Relaxed structures: Pb2TiSnO6

Hydrostatic pressure was applied to Pb2TiSnO6. The atoms and the lattice relaxed at each pressure.

Pb2TiSnO6 (P4/mmm), at 4 GPa, relaxed in PBEsol (VASP):
{"group": "P4/mmm", "cell": {"a": 5.605, "c": 3.985}, "sites": [["O", "1a", 0, 0, 0], ["O", "1c", 0.5, 0.5, 0], ["O", "4k", 0.2436, 0.2436, 0.5], ["Pb", "2f", 0, 0.5, 0], ["Sn", "1d", 0.5, 0.5, 0.5], ["Ti", "1b", 0, 0, 0.5]]}

Pb2TiSnO6 (P4/mmm), at 8 GPa, relaxed in PBEsol (VASP):
{"group": "P4/mmm", "cell": {"a": 5.569, "c": 3.958}, "sites": [["O", "1a", 0, 0, 0], ["O", "1c", 0.5, 0.5, 0], ["O", "4k", 0.2436, 0.2436, 0.5], ["Pb", "2f", 0, 0.5, 0], ["Sn", "1d", 0.5, 0.5, 0.5], ["Ti", "1b", 0, 0, 0.5]]}
